Relaxed structures from a DFT study of interstitial As in HfO2 (P21/c)

They can include metastable forms and reference structures, such as a clean host or a free molecule. Learned potentials proposed many of the starting structures, and made any amorphous part.

A periodic cell (AsHf24O48, charge +4, net moment 1 μB), relaxed in HSE06:
73
Lattice="5.9776 -5.1817 -5.2301 5.9776 5.1817 -5.2301 3.3847 0 10.4407" pbc="T T T"
O 8.485 0.842 -7.063
Hf 10.217 -0.238 -6.788
Hf 7.42 -2.806 -6.284
Hf 7.403 2.404 -6.317
O 9.087 -1.741 -6.049
O 10.906 1.233 -5.358
O 11.381 -1.273 -5.173
O 6.201 -1.213 -5.106
O 6.259 3.928 -5.128
O 8.054 -3.429 -4.395
O 8.104 1.74 -4.436
Hf 9.807 -2.391 -4.166
Hf 9.809 2.813 -4.193
Hf 11.997 0.124 -3.777
Hf 6.906 0.226 -3.741
O 8.671 -0.804 -3.516
O 5.288 -3.852 -2.767
O 5.328 1.332 -2.758
O 10.488 1.337 -2.74
O 10.984 -1.31 -2.567
O 5.82 -1.354 -2.549
O 5.793 3.852 -2.544
O 12.848 1.025 -1.926
O 7.589 -4.349 -1.805
O 7.616 0.829 -1.822
O 2.553 0.866 -1.84
Hf 9.377 -0.079 -1.704
Hf 4.283 -0.201 -1.569
Hf 6.344 -2.833 -1.195
O 8.241 -1.819 -1.085
Hf 6.455 2.382 -1.131
Hf 11.417 2.42 -1.02
O 8.22 3.409 -0.87
O 3.132 -1.732 -0.849
O 4.893 1.248 -0.15
O 9.977 1.235 -0.124
O 5.43 -1.274 0.047
O 10.445 -1.292 -0.01
As 9.111 -2.395 0.24
O 12.294 1.715 0.747
O 7.251 -3.388 0.764
O 7.179 1.76 0.787
Hf 8.886 2.812 1.055
Hf 6.019 0.217 1.436
Hf 0.909 0.209 1.503
Hf 11.144 0.219 1.534
O 2.647 -0.852 1.747
O 7.777 -0.854 1.688
O 12.801 -0.911 1.783
O 7.761 4.332 1.791
O 9.592 -3.941 2.511
Hf 8.047 -2.661 2.527
O 4.494 1.326 2.457
O 9.579 1.339 2.481
O 4.971 -1.361 2.667
O 10.089 3.823 2.693
O 9.929 -1.402 2.824
O 6.813 0.83 3.34
Hf 3.331 -0.244 3.586
Hf 8.593 -0.031 3.725
Hf 8.593 4.865 3.71
Hf 5.736 2.348 3.997
O 7.348 -1.753 4.246
O 7.327 3.478 4.387
O 9.129 -3.903 5.045
O 3.971 1.348 4.983
O 9.18 1.331 5.111
O 4.504 -1.189 5.286
O 6.317 1.707 5.92
Hf 8.079 -2.386 6.276
Hf 8.051 2.801 6.307
Hf 5.228 0.207 6.749
O 6.902 -0.875 6.956

A periodic cell (AsHf24O48, charge +3), relaxed in HSE06:
73
Lattice="5.9776 -5.1817 -5.2301 5.9776 5.1817 -5.2301 3.3847 0 10.4407" pbc="T T T"
O 8.48 0.848 -7.065
Hf 10.21 -0.235 -6.798
Hf 7.396 -2.806 -6.293
Hf 7.387 2.401 -6.32
O 9.074 -1.742 -6.064
O 10.837 1.23 -5.386
O 11.376 -1.269 -5.192
O 6.2 -1.222 -5.103
O 6.268 3.93 -5.129
O 8.055 -3.429 -4.401
O 8.089 1.747 -4.427
Hf 9.805 -2.392 -4.181
Hf 9.808 2.808 -4.195
Hf 11.975 0.134 -3.786
Hf 6.902 0.221 -3.739
O 8.665 -0.805 -3.522
O 5.302 -3.849 -2.756
O 5.332 1.333 -2.762
O 10.473 1.328 -2.734
O 10.968 -1.329 -2.591
O 5.825 -1.358 -2.536
O 5.798 3.848 -2.548
O 12.852 1.014 -1.92
O 7.596 -4.359 -1.792
O 7.611 0.815 -1.812
O 2.558 0.871 -1.843
Hf 9.373 -0.107 -1.695
Hf 4.281 -0.204 -1.569
Hf 6.37 -2.837 -1.158
O 8.299 -1.855 -1.059
Hf 6.459 2.382 -1.132
Hf 11.436 2.402 -1.025
O 8.225 3.409 -0.873
O 3.116 -1.726 -0.849
O 4.893 1.257 -0.168
O 10.537 -1.254 -0.062
O 9.97 1.234 -0.121
O 5.414 -1.263 0.051
As 9.232 -2.387 0.289
O 7.073 -3.402 0.801
O 12.291 1.718 0.757
O 7.166 1.779 0.796
Hf 8.887 2.819 1.058
Hf 0.914 0.21 1.51
Hf 6.019 0.222 1.451
Hf 11.129 0.213 1.537
O 2.654 -0.849 1.747
O 12.815 -0.89 1.765
O 7.733 -0.791 1.76
O 7.76 4.343 1.781
Hf 8.024 -2.663 2.421
O 4.486 1.328 2.435
O 9.595 -3.948 2.549
O 9.568 1.346 2.484
O 4.966 -1.37 2.675
O 10.09 3.826 2.692
O 9.964 -1.368 2.815
O 6.791 0.833 3.378
Hf 3.351 -0.242 3.594
Hf 8.569 -0.058 3.717
Hf 8.589 4.885 3.709
Hf 5.74 2.365 3.98
O 7.369 -1.789 4.233
O 7.357 3.459 4.373
O 4.053 1.318 4.949
O 9.136 -3.919 5.08
O 9.174 1.32 5.109
O 4.512 -1.207 5.294
O 6.32 1.736 5.944
Hf 8.08 -2.396 6.277
Hf 8.055 2.803 6.3
Hf 5.229 0.219 6.74
O 6.908 -0.867 6.946

A periodic cell (AsHf24O48, charge +2, net moment 1 μB), relaxed in HSE06:
73
Lattice="5.9776 -5.1817 -5.2301 5.9776 5.1817 -5.2301 3.3847 0 10.4407" pbc="T T T"
O 8.429 0.831 -6.999
Hf 10.128 -0.223 -6.693
Hf 7.239 -2.72 -6.325
Hf 7.271 2.35 -6.317
O 9.007 -1.746 -5.989
O 10.859 1.254 -5.307
O 6.239 -1.254 -5.131
O 11.36 -1.224 -5.098
O 6.165 3.906 -5.069
O 8.061 -3.477 -4.355
O 8.082 1.737 -4.418
Hf 9.863 -2.316 -4.116
Hf 9.857 2.687 -4.141
Hf 6.944 0.215 -3.737
Hf 12.045 0.206 -3.678
Hf 6.581 -4.988 -3.553
O 8.648 -0.859 -3.429
O 5.368 1.334 -2.756
O 5.192 -3.802 -2.653
O 10.45 1.309 -2.713
O 5.887 -1.358 -2.544
O 10.938 -1.342 -2.494
O 5.735 3.847 -2.449
O 7.574 -4.347 -1.816
O 2.539 0.916 -1.774
O 7.636 0.855 -1.812
O 12.747 0.873 -1.786
Hf 4.453 -0.176 -1.633
Hf 9.355 -0.216 -1.51
Hf 14.446 -0.216 -1.509
Hf 6.478 -2.806 -1.06
Hf 6.528 2.401 -1.081
O 3.055 -1.773 -0.837
O 8.193 -1.743 -0.816
O 8.215 3.488 -0.812
O 5.008 1.335 -0.146
O 10 1.266 -0.119
O 5.395 -1.259 0.076
O 10.484 -1.252 0.114
As 2.699 0.044 0.141
O 7.195 -3.448 0.817
O 7.239 1.745 0.813
O 12.283 1.758 0.816
Hf 8.916 -2.368 1.087
Hf 8.943 2.817 1.092
Hf 6.045 0.23 1.501
Hf 11.129 0.225 1.51
O 2.535 -0.893 1.782
O 7.735 -0.86 1.792
O 12.856 -0.848 1.809
O 7.775 4.325 1.823
O 9.575 -3.833 2.526
O 4.422 1.322 2.465
O 9.554 1.349 2.493
O 4.88 -1.339 2.693
O 10.035 -1.316 2.709
O 10.073 3.866 2.754
O 6.729 0.864 3.405
Hf 3.385 -0.179 3.722
Hf 8.455 -0.19 3.681
Hf 5.582 -2.795 4.139
Hf 5.578 2.376 4.143
O 7.304 -1.712 4.41
O 7.29 3.443 4.418
O 9.125 1.247 5.106
O 4 1.256 5.119
O 9.112 -3.911 5.16
O 4.531 -1.234 5.34
O 6.297 1.716 6.039
Hf 8.012 -2.348 6.289
Hf 7.995 2.782 6.303
Hf 5.138 0.207 6.764
O 6.911 -0.819 7.042

A periodic cell (AsHf24O48, charge +1), relaxed in HSE06:
73
Lattice="5.9776 -5.1817 -5.2301 5.9776 5.1817 -5.2301 3.3847 0 10.4407" pbc="T T T"
O 8.574 0.939 -7.062
Hf 10.442 -0.179 -6.84
Hf 7.269 -2.859 -6.316
Hf 7.248 2.441 -6.312
O 9.055 -1.828 -6.117
O 11.022 1.325 -5.39
O 11.396 -1.282 -5.159
As 8.549 -0.013 -5.23
O 6.077 -1.357 -5.069
O 6.239 3.905 -5.137
O 8.079 -3.461 -4.434
O 8.051 1.789 -4.343
Hf 9.852 -2.471 -4.149
Hf 12.025 0.214 -3.747
Hf 6.658 0.145 -3.62
O 8.528 -0.965 -3.401
O 5.383 -3.862 -2.767
O 10.41 1.303 -2.777
O 5.22 1.346 -2.68
O 5.902 3.802 -2.55
O 5.74 -1.353 -2.463
O 10.896 -1.353 -2.541
O 7.645 -4.337 -1.819
O 2.453 0.807 -1.781
O 7.585 0.806 -1.822
O 12.713 0.845 -1.84
Hf 14.428 -0.22 -1.554
Hf 4.179 -0.229 -1.486
Hf 9.359 -0.214 -1.537
Hf 6.534 -2.786 -1.098
Hf 6.479 2.345 -1.091
O 3.043 -1.751 -0.793
O 8.222 -1.713 -0.794
O 8.2 3.415 -0.834
O 4.885 1.244 -0.092
O 9.967 1.228 -0.124
O 10.517 -1.261 0.105
O 5.388 -1.237 0.115
O 7.255 -3.458 0.81
O 7.199 1.707 0.804
O 12.264 1.679 0.772
Hf 3.857 -2.354 1.087
Hf 8.944 -2.381 1.093
Hf 8.918 2.784 1.076
Hf 0.967 0.197 1.486
Hf 6.057 0.189 1.536
Hf 11.126 0.181 1.518
O 7.774 -0.875 1.82
O 2.692 -0.841 1.782
O 12.899 -0.839 1.804
O 7.742 4.3 1.777
O 9.556 -3.853 2.49
O 4.476 1.309 2.503
O 9.589 1.321 2.522
O 4.953 -1.359 2.721
O 10.032 3.842 2.709
O 10.078 -1.333 2.76
O 6.766 0.851 3.433
Hf 3.379 -0.234 3.705
Hf 8.462 -0.246 3.728
Hf 5.564 -2.831 4.119
Hf 5.59 2.366 4.134
O 7.253 -1.756 4.401
O 7.308 3.445 4.407
O 9.12 -3.977 5.096
O 4.028 1.245 5.102
O 9.09 1.251 5.139
O 4.503 -1.277 5.339
O 6.308 1.734 6.044
Hf 7.973 -2.429 6.308
Hf 8.028 2.804 6.302
Hf 5.152 0.202 6.736
O 6.863 -0.878 7.031

A periodic cell (AsHf24O48, net moment 1 μB), relaxed in HSE06:
73
Lattice="5.9776 -5.1817 -5.2301 5.9776 5.1817 -5.2301 3.3847 0 10.4407" pbc="T T T"
O 8.444 0.862 -7.067
Hf 10.145 -0.194 -6.707
Hf 7.286 -2.777 -6.327
Hf 7.267 2.334 -6.322
O 8.988 -1.664 -5.981
O 10.857 1.276 -5.325
O 6.23 -1.272 -5.147
O 11.353 -1.206 -5.101
O 6.076 3.821 -5.054
O 8.106 1.65 -4.509
O 8.05 -3.358 -4.365
Hf 9.827 -2.324 -4.146
Hf 9.799 2.778 -4.141
Hf 6.937 0.199 -3.763
Hf 12.025 0.223 -3.695
O 8.649 -0.847 -3.413
O 8.342 3.896 -3.099
O 5.412 1.336 -2.808
O 5.23 -3.826 -2.684
O 10.454 1.341 -2.734
O 5.877 -1.356 -2.562
O 10.92 -1.328 -2.511
O 5.677 3.844 -2.437
O 2.704 1.186 -2.075
O 7.613 -4.32 -1.844
O 7.672 0.902 -1.847
O 12.754 0.896 -1.808
Hf 4.403 -0.116 -1.67
Hf 9.351 -0.214 -1.524
Hf 14.44 -0.228 -1.487
Hf 6.45 -2.802 -1.098
Hf 6.559 2.427 -1.111
O 3.069 -1.8 -0.86
O 8.177 -1.725 -0.824
O 8.137 3.591 -0.621
O 5.044 1.371 -0.199
O 9.997 1.269 -0.131
O 5.417 -1.259 0.05
O 10.471 -1.269 0.102
As 2.614 0.001 0.068
O 7.212 -3.483 0.777
O 7.267 1.703 0.787
O 12.301 1.72 0.785
Hf 8.91 -2.383 1.068
Hf 8.927 2.829 1.128
Hf 6.022 0.228 1.453
Hf 11.12 0.216 1.492
Hf 0.717 0.104 1.658
O 7.718 -0.894 1.779
O 12.798 -0.897 1.811
O 7.735 4.296 1.883
O 4.423 1.321 2.439
O 9.573 -3.862 2.511
O 9.554 1.33 2.488
O 4.909 -1.314 2.685
O 10.023 -1.34 2.708
O 10.072 3.87 2.764
O 6.752 0.88 3.33
Hf 3.353 -0.245 3.698
Hf 8.446 -0.22 3.664
Hf 5.582 -2.799 4.132
Hf 5.561 2.349 4.08
O 7.287 -1.705 4.416
O 7.229 3.473 4.414
O 9.104 -3.93 5.144
O 3.99 1.248 5.098
O 9.118 1.214 5.07
O 4.522 -1.259 5.331
O 6.337 1.619 5.864
Hf 8.045 -2.377 6.293
Hf 7.943 2.762 6.303
Hf 5.15 0.233 6.731
O 6.88 -0.867 7.03

A periodic cell (AsHf24O48, charge -1), relaxed in HSE06:
73
Lattice="5.9776 -5.1817 -5.2301 5.9776 5.1817 -5.2301 3.3847 0 10.4407" pbc="T T T"
O 8.407 0.838 -7.001
Hf 10.149 -0.203 -6.741
Hf 7.295 -2.819 -6.307
Hf 7.29 2.417 -6.348
O 9.027 -1.785 -6.035
O 10.808 1.271 -5.323
O 11.376 -1.219 -5.166
O 6.093 -1.046 -5.238
O 6.162 3.946 -5.133
O 7.974 1.863 -4.441
Hf 9.887 -2.376 -4.196
Hf 9.768 2.833 -4.151
Hf 6.898 0.307 -3.786
Hf 11.973 0.251 -3.73
As 7.493 -2.63 -3.59
O 8.827 -0.455 -3.579
O 5.304 1.328 -2.79
O 5.122 -3.925 -2.681
O 10.455 1.412 -2.714
O 5.786 -1.293 -2.518
O 10.915 -1.342 -2.549
O 5.717 3.788 -2.517
O 2.527 0.934 -1.934
O 7.578 0.846 -1.823
O 12.708 0.859 -1.833
O 7.453 -4.601 -1.585
Hf 4.201 -0.202 -1.574
Hf 9.327 -0.174 -1.589
Hf 14.42 -0.205 -1.571
Hf 6.453 -2.856 -1.112
Hf 6.455 2.37 -1.122
O 3.025 -1.676 -0.815
O 8.162 -1.706 -0.838
O 8.213 3.345 -0.822
O 4.917 1.275 -0.163
O 9.979 1.247 -0.135
O 10.477 -1.258 0.072
O 5.336 -1.248 0.083
O 2.298 1.178 0.575
O 7.158 -3.407 0.813
O 7.152 1.744 0.812
O 12.296 1.719 0.784
Hf 8.907 -2.361 1.057
Hf 8.884 2.798 1.067
Hf 5.995 0.2 1.497
Hf 11.115 0.21 1.49
Hf 0.801 0.082 1.607
O 7.722 4.338 1.749
O 12.798 -0.89 1.794
O 7.725 -0.846 1.755
O 2.545 -0.98 1.912
O 9.536 -3.855 2.461
O 4.416 1.32 2.472
O 9.543 1.338 2.453
O 10.031 -1.354 2.677
O 4.931 -1.303 2.702
O 10.023 3.86 2.695
O 6.717 0.876 3.384
Hf 8.447 -0.171 3.637
Hf 3.326 -0.249 3.714
Hf 5.581 -2.791 4.13
Hf 5.54 2.376 4.096
O 7.284 -1.729 4.366
O 7.256 3.469 4.373
O 9.068 -3.93 5.045
O 9.092 1.359 5.038
O 3.977 1.261 5.084
O 4.482 -1.256 5.315
O 6.301 1.703 5.953
Hf 8.09 -2.39 6.257
Hf 7.988 2.793 6.262
Hf 5.138 0.218 6.714
O 6.85 -0.896 7.002

A periodic cell (AsHf24O48, charge -2, net moment 1 μB), relaxed in HSE06:
73
Lattice="5.9776 -5.1817 -5.2301 5.9776 5.1817 -5.2301 3.3847 0 10.4407" pbc="T T T"
O 8.523 0.964 -7.128
Hf 10.228 -0.174 -6.756
Hf 7.35 -2.838 -6.347
Hf 7.3 2.389 -6.291
O 9.163 -1.93 -6.221
O 11.106 1.361 -5.479
O 11.477 -1.3 -5.169
O 6.194 3.973 -5.159
O 6.207 -1.313 -5.097
O 8.119 -3.6 -4.571
As 9.032 0.112 -4.425
O 7.81 2.108 -4.276
Hf 9.766 -2.426 -4.16
Hf 9.781 2.849 -4.145
Hf 11.991 0.238 -3.776
Hf 6.717 0.151 -3.638
O 8.241 -1.693 -2.902
O 5.374 -3.849 -2.802
O 5.225 1.379 -2.685
O 10.551 1.478 -2.688
O 5.685 -1.313 -2.467
O 10.961 -1.323 -2.517
O 5.839 3.861 -2.54
O 12.774 0.882 -1.853
O 7.671 -4.321 -1.838
O 2.463 0.777 -1.833
O 7.568 0.82 -1.829
Hf 9.294 -0.254 -1.676
Hf 14.453 -0.207 -1.575
Hf 4.198 -0.21 -1.485
Hf 6.652 -2.72 -1.168
Hf 6.441 2.391 -1.11
O 8.217 3.415 -0.864
O 3.065 -1.749 -0.814
O 8.132 -1.49 -0.528
O 4.908 1.238 -0.096
O 9.993 1.228 -0.134
O 10.537 -1.288 0.11
O 5.363 -1.227 0.135
O 7.306 -3.483 0.774
O 7.221 1.697 0.781
O 12.311 1.697 0.755
Hf 8.946 -2.339 1.127
Hf 8.915 2.781 1.06
Hf 0.92 0.206 1.49
Hf 6.042 0.211 1.534
Hf 11.122 0.221 1.489
O 2.713 -0.78 1.789
O 12.867 -0.831 1.77
O 7.748 4.307 1.761
O 7.719 -0.908 1.916
O 9.594 -3.853 2.485
O 4.498 1.346 2.501
O 9.545 1.317 2.493
O 4.967 -1.277 2.748
O 10.078 -1.314 2.738
O 10.049 3.821 2.705
O 6.787 0.89 3.433
Hf 3.393 -0.211 3.696
Hf 8.48 -0.226 3.723
Hf 5.592 -2.806 4.13
Hf 5.594 2.398 4.13
O 7.296 -1.715 4.432
O 7.319 3.457 4.4
O 9.123 -3.919 5.064
O 9.107 1.231 5.129
O 4.035 1.262 5.094
O 4.507 -1.268 5.336
O 6.335 1.734 6.04
Hf 8.031 -2.411 6.298
Hf 8.049 2.84 6.312
Hf 5.167 0.204 6.719
O 6.867 -0.877 7.001

A periodic cell (AsHf24O48, charge -3), relaxed in HSE06:
73
Lattice="5.9776 -5.1817 -5.2301 5.9776 5.1817 -5.2301 3.3847 0 10.4407" pbc="T T T"
O 8.504 0.948 -7.127
Hf 10.243 -0.164 -6.76
Hf 7.36 -2.836 -6.355
O 9.173 -1.936 -6.251
Hf 7.268 2.373 -6.274
O 11.203 1.346 -5.541
O 11.507 -1.317 -5.17
O 6.161 4.017 -5.185
O 6.237 -1.297 -5.102
O 8.104 -3.57 -4.563
As 9.159 0.181 -4.417
Hf 9.724 -2.352 -4.167
O 7.591 2.178 -4.233
Hf 9.71 2.759 -4.164
Hf 11.991 0.248 -3.795
Hf 6.776 0.176 -3.649
O 5.378 -3.852 -2.835
O 8.191 -1.698 -2.831
O 5.222 1.36 -2.674
O 10.588 1.478 -2.651
O 5.682 -1.308 -2.472
O 10.973 -1.328 -2.498
O 5.835 3.864 -2.538
O 7.682 -4.321 -1.853
O 12.793 0.899 -1.855
O 2.456 0.748 -1.811
O 7.592 0.828 -1.825
Hf 9.316 -0.249 -1.669
Hf 14.447 -0.203 -1.581
Hf 4.203 -0.23 -1.474
Hf 6.714 -2.682 -1.196
Hf 6.428 2.38 -1.113
O 8.218 3.406 -0.863
O 3.043 -1.792 -0.81
O 8.147 -1.443 -0.484
O 4.894 1.235 -0.096
O 10.006 1.226 -0.126
O 5.34 -1.253 0.136
O 10.553 -1.292 0.117
O 7.34 -3.485 0.771
O 7.219 1.673 0.777
O 12.328 1.701 0.762
Hf 8.953 -2.333 1.139
Hf 8.903 2.773 1.059
Hf 0.925 0.203 1.481
Hf 6.002 0.199 1.528
Hf 11.139 0.222 1.488
O 2.7 -0.803 1.786
O 12.879 -0.832 1.754
O 7.742 4.3 1.759
O 7.695 -0.926 1.929
O 9.608 -3.858 2.48
O 9.534 1.308 2.486
O 4.482 1.358 2.493
O 10.075 -1.316 2.734
O 10.039 3.808 2.705
O 4.965 -1.276 2.761
O 6.773 0.883 3.425
Hf 3.394 -0.218 3.683
Hf 8.473 -0.227 3.712
Hf 5.602 -2.795 4.14
Hf 5.595 2.388 4.13
O 7.301 -1.702 4.448
O 7.319 3.448 4.395
O 9.125 -3.892 5.042
O 9.049 1.218 5.104
O 4.04 1.255 5.092
O 4.504 -1.273 5.345
O 6.339 1.731 6.055
Hf 8.058 -2.396 6.296
Hf 8.076 2.827 6.314
Hf 5.173 0.197 6.723
O 6.855 -0.895 7.016

A periodic cell (AsHf24O48, charge +5), relaxed in DD-RSH-CAM:
73
Lattice="5.9776 -5.1817 -5.2301 5.9776 5.1817 -5.2301 3.3847 0 10.4407" pbc="T T T"
O 8.393 0.839 -7.018
Hf 10.082 -0.247 -6.794
Hf 7.263 2.394 -6.347
O 9.023 -1.787 -5.983
O 11.427 -1.209 -5.193
O 10.636 1.177 -5.19
O 6.2 -1.211 -5.137
O 6.15 3.918 -5.136
O 7.96 1.758 -4.398
Hf 10.077 -2.368 -4.296
O 7.965 -3.256 -4.159
Hf 9.605 2.865 -4.049
Hf 6.77 0.321 -3.784
Hf 11.996 0.203 -3.612
O 8.576 -1.013 -3.401
As 7.789 -2.377 -2.673
O 5.29 1.258 -2.721
O 10.391 1.383 -2.674
O 5.186 -3.921 -2.635
O 6.193 -1.665 -2.626
O 10.894 -1.271 -2.542
O 5.743 3.819 -2.544
O 7.578 -3.967 -1.909
O 7.643 0.845 -1.879
O 12.731 0.921 -1.81
O 2.406 0.875 -1.676
Hf 14.424 -0.207 -1.533
Hf 4.047 -0.123 -1.464
Hf 9.425 -0.045 -1.489
O 8.184 -1.794 -1.075
Hf 6.529 2.374 -1.144
Hf 6.025 -2.899 -0.788
O 3.02 -1.736 -0.755
O 8.162 3.542 -0.835
O 4.909 1.275 -0.13
O 9.984 1.322 -0.095
O 5.272 -1.254 0.106
O 10.357 -1.227 0.088
O 7.133 -3.468 0.755
O 12.267 1.73 0.788
O 7.168 1.755 0.759
Hf 8.912 -2.423 1.095
Hf 8.883 2.837 1.091
Hf 0.71 0.087 1.525
Hf 6.042 0.222 1.529
Hf 11.073 0.229 1.52
O 7.702 -0.89 1.727
O 12.758 -0.906 1.815
O 2.511 -0.756 1.849
O 7.719 4.328 1.84
O 9.559 -3.827 2.487
O 4.397 1.416 2.487
O 9.512 1.353 2.482
O 4.853 -1.27 2.724
O 9.978 -1.33 2.698
O 10.031 3.869 2.712
O 6.704 0.881 3.377
Hf 3.397 -0.172 3.716
Hf 8.431 -0.17 3.664
Hf 5.571 -2.741 4.143
Hf 10.608 -2.693 4.108
Hf 5.552 2.404 4.135
O 7.287 -1.697 4.429
O 7.235 3.489 4.437
O 9.173 -3.906 5.148
O 3.967 1.281 5.113
O 9.071 1.287 5.086
O 4.493 -1.212 5.337
O 6.265 1.696 6.021
Hf 7.972 -2.428 6.252
Hf 7.947 2.78 6.28
Hf 5.127 0.195 6.76
O 6.985 -0.859 7.127

A periodic cell (AsHf24O48, charge +4, net moment 1 μB), relaxed in DD-RSH-CAM:
73
Lattice="5.9776 -5.1817 -5.2301 5.9776 5.1817 -5.2301 3.3847 0 10.4407" pbc="T T T"
O 8.498 0.86 -7.085
Hf 10.21 -0.237 -6.786
Hf 7.422 -2.807 -6.281
Hf 7.408 2.405 -6.321
O 9.076 -1.727 -6.03
O 10.933 1.233 -5.355
O 11.372 -1.276 -5.165
O 6.187 -1.21 -5.088
O 6.243 3.925 -5.125
O 8.119 1.723 -4.458
O 8.066 -3.447 -4.411
Hf 9.805 -2.392 -4.164
Hf 9.811 2.812 -4.192
Hf 12.004 0.118 -3.772
Hf 6.911 0.224 -3.741
O 8.666 -0.814 -3.502
O 5.297 -3.85 -2.768
O 5.338 1.33 -2.763
O 10.496 1.332 -2.74
O 10.979 -1.301 -2.566
O 5.806 -1.354 -2.541
O 5.775 3.855 -2.541
O 12.857 1.044 -1.952
O 2.569 0.883 -1.855
O 7.593 -4.34 -1.826
O 7.625 0.851 -1.841
Hf 9.374 -0.073 -1.706
Hf 4.284 -0.197 -1.564
Hf 6.347 -2.829 -1.2
O 8.228 -1.809 -1.098
Hf 6.458 2.387 -1.129
O 8.209 3.427 -0.851
O 3.123 -1.716 -0.83
O 4.907 1.251 -0.155
O 9.99 1.239 -0.129
O 10.417 -1.3 -0.014
O 5.422 -1.279 0.052
As 9.091 -2.426 0.205
O 7.302 -3.391 0.743
O 12.302 1.702 0.729
O 7.188 1.748 0.768
Hf 8.882 2.807 1.055
Hf 6.028 0.217 1.44
Hf 0.91 0.204 1.504
Hf 11.143 0.216 1.532
O 7.757 -0.856 1.711
O 2.633 -0.874 1.764
O 12.784 -0.931 1.804
O 7.75 4.312 1.812
O 9.602 -3.948 2.521
Hf 8.067 -2.649 2.533
O 4.505 1.329 2.451
O 9.587 1.327 2.48
O 4.955 -1.36 2.67
O 10.077 3.822 2.701
O 9.913 -1.397 2.852
O 6.825 0.857 3.325
Hf 3.33 -0.246 3.584
Hf 8.581 -0.023 3.738
Hf 8.587 4.872 3.712
Hf 5.741 2.352 3.994
Hf 5.449 -2.758 4.206
O 7.348 -1.75 4.248
O 7.311 3.501 4.411
O 9.139 -3.9 5.049
O 3.974 1.348 4.951
O 9.191 1.337 5.109
O 4.498 -1.195 5.291
O 6.318 1.686 5.902
Hf 8.073 -2.388 6.275
Hf 8.041 2.798 6.307
Hf 5.231 0.197 6.757
O 6.891 -0.891 6.977

A periodic cell (AsHf24O48, charge +3), relaxed in DD-RSH-CAM:
73
Lattice="5.9776 -5.1817 -5.2301 5.9776 5.1817 -5.2301 3.3847 0 10.4407" pbc="T T T"
O 8.489 0.864 -7.081
Hf 10.206 -0.232 -6.795
Hf 7.396 -2.804 -6.29
Hf 7.387 2.403 -6.32
O 9.064 -1.729 -6.048
O 10.848 1.234 -5.389
O 11.366 -1.272 -5.187
O 6.187 -1.222 -5.093
O 6.254 3.927 -5.124
O 8.065 -3.446 -4.417
O 8.096 1.734 -4.445
Hf 9.801 -2.394 -4.181
Hf 9.804 2.806 -4.195
Hf 11.978 0.129 -3.785
Hf 6.902 0.22 -3.74
O 8.656 -0.816 -3.507
O 5.313 -3.851 -2.755
O 5.34 1.329 -2.764
O 10.48 1.322 -2.738
O 10.96 -1.326 -2.593
O 5.814 -1.354 -2.527
O 5.784 3.851 -2.545
O 2.566 0.885 -1.858
O 12.857 1.016 -1.932
O 7.602 -4.348 -1.806
O 7.621 0.833 -1.829
Hf 9.374 -0.101 -1.699
Hf 4.279 -0.201 -1.565
Hf 6.372 -2.835 -1.157
O 8.298 -1.848 -1.054
Hf 6.461 2.386 -1.132
Hf 11.445 2.406 -1.032
O 8.216 3.424 -0.856
O 3.106 -1.712 -0.833
O 4.904 1.259 -0.171
O 10.534 -1.253 -0.068
O 9.986 1.241 -0.127
O 5.403 -1.267 0.056
As 9.245 -2.385 0.266
O 12.298 1.715 0.744
O 7.076 -3.412 0.798
O 7.174 1.767 0.779
Hf 8.885 2.814 1.057
Hf 6.023 0.219 1.449
Hf 0.913 0.206 1.511
Hf 11.136 0.217 1.536
O 2.642 -0.864 1.764
O 12.807 -0.903 1.78
O 7.72 -0.799 1.779
O 7.752 4.324 1.799
Hf 8.026 -2.665 2.422
O 4.498 1.324 2.427
O 9.577 1.339 2.481
O 9.598 -3.954 2.557
O 4.951 -1.366 2.678
O 10.078 3.827 2.697
O 9.954 -1.366 2.827
O 6.803 0.854 3.361
Hf 3.347 -0.241 3.593
Hf 8.566 -0.056 3.716
Hf 8.585 4.886 3.714
Hf 5.745 2.371 3.975
O 7.373 -1.789 4.237
O 7.349 3.47 4.391
O 4.057 1.332 4.933
O 9.146 -3.917 5.083
O 9.181 1.321 5.104
O 4.507 -1.208 5.296
O 6.324 1.718 5.928
Hf 8.081 -2.401 6.282
Hf 8.051 2.798 6.303
Hf 5.232 0.213 6.746
O 6.901 -0.879 6.961
